Monoclinic Cs2CaZn2S4 from first principles

Cs2CaZn2S4 was derived from Cs2CaCd2S4 (C2/m) by replacing Cd by Zn.

Method
The geometry is from r2SCAN (our DFT code, 500 eV cutoff) under symmetry constraints. Single-point runs followed with G0W0@r2SCAN (VASP). Values from PBEsol (our DFT code) and Hartree-Fock+SOC (our DFT code) follow a separate relaxation.

Computing times, on virtual CPUs of a shared AMD EPYC server
Method | k-points | One run
r2SCAN (our DFT code) | 8×4×8 | 95 s on 1 CPU
PBEsol (our DFT code) | 8×4×8 | 60 s on 1 CPU
r2SCAN+SOC (our DFT code) | 8×4×8 | 1.8 min on 2 CPUs
HSE06 (our DFT code) | 8×4×8 | 52 s on 8 CPUs
Hartree-Fock+SOC (our DFT code) | 4×2×4 | 5.4 min on 6 CPUs
G0W0@r2SCAN (VASP) | 3×2×3 | not given
evGW0@PBEsol (VASP) | 2×1×2 | not given
One run is the wall time to compute the 9-atom cell from scratch, at fixed geometry with those k-points, plus any analysis of its bands, orbitals and charges, which differs between methods. Semilocal runs correct the energies, forces and stresses of Hartree-Fock+SOC (our DFT code) for a coarse k-mesh, and a single run's time leaves them out.

The G0W0@r2SCAN gap is rough, as its basis and k-mesh aren't fully converged. The formation energy's elemental references include the S8 molecule. Hartree-Fock is exact exchange with no correlation, and so no screening. Hartree-Fock typically makes a semiconductor's gap 5.9 eV too wide.

Structure
Monoclinic, C2/m (No. 12), with a = 15.480 Å, b = 4.043 Å, c = 8.093 Å, β = 108.4°
S 4i (0.2030, 0, 0.146), 4i (0.4726, 0, 0.220)
Ca 2a (0, 0, 0)
Zn 4i (0.3291, 0, 0.028)
Cs 4i (0.1305, 0, 0.541)

Properties
Property | Method and value
Band gap (eV) | r2SCAN gives 3.09, G0W0@r2SCAN gives 4.23, PBEsol gives 2.54, Hartree-Fock+SOC gives 9.38
Formation energy (eV/atom) | r2SCAN gives −1.492, PBEsol gives −1.301
Volume per atom (Å³) | r2SCAN gives 26.70, PBEsol gives 25.62, Hartree-Fock+SOC gives 30.42
Bulk modulus (GPa) | r2SCAN gives 32, PBEsol gives 32
Harmonic-mean electron mass (m_e) | r2SCAN gives 0.317, PBEsol gives 0.282
Harmonic-mean hole mass (m_e) | PBEsol gives 0.76
Shear modulus (GPa) | r2SCAN gives 20, PBEsol gives 20

In r2SCAN the gap is direct; the valence edge is mainly S p. The self-consistent evGW0@PBEsol in the program VASP gives a band gap of 4.04 eV. Local-orbital LDA in the program SIESTA disagrees on the harmonic-mean electron mass, giving 0.449 m_e.

Stability
At 0 K, PBEsol finds no imaginary vibration at the zone centre.